Relaxed structures: WSSe

In WSSe, every W atom was replaced by Zr, Mo, Ta or Pt. Each began in the structure of WSSe, and the atoms and the lattice relaxed within its symmetry.

ZrSSe (P-6m2), relaxed in PBE+D3(BJ) (VASP):
{"group": "P-6m2", "cell": {"a": 3.6, "c": 12.248}, "sites": [["S", "2g", 0, 0, 0.1266], ["Se", "2h", "1/3", "2/3", 0.3609], ["Zr", "1b", 0, 0, 0.5], ["Zr", "1c", "1/3", "2/3", 0]]}

TaSSe (P-6m2), relaxed in PBE+D3(BJ) (VASP):
{"group": "P-6m2", "cell": {"a": 3.36, "c": 12.355}, "sites": [["S", "2g", 0, 0, 0.1251], ["Se", "2h", "1/3", "2/3", 0.3618], ["Ta", "1b", 0, 0, 0.5], ["Ta", "1c", "1/3", "2/3", 0]]}

PtSSe (P-6m2), unstable to distortion according to a learned potential, relaxed in PBE+D3(BJ) (VASP):
{"group": "P-6m2", "cell": {"a": 3.484, "c": 10.669}, "sites": [["Pt", "1b", 0, 0, 0.5], ["Pt", "1c", "1/3", "2/3", 0], ["S", "2g", 0, 0, 0.132], ["Se", "2h", "1/3", "2/3", 0.3529]]}

ZrSSe (P-6m2), held on the lattice of WSSe, relaxed in PBE+D3(BJ) (VASP):
{"group": "P-6m2", "cell": {"a": 3.214, "c": 12.466}, "sites": [["S", "2g", 0, 0, 0.1336], ["Se", "2h", "1/3", "2/3", 0.3494], ["Zr", "1b", 0, 0, 0.5], ["Zr", "1c", "1/3", "2/3", 0]]}
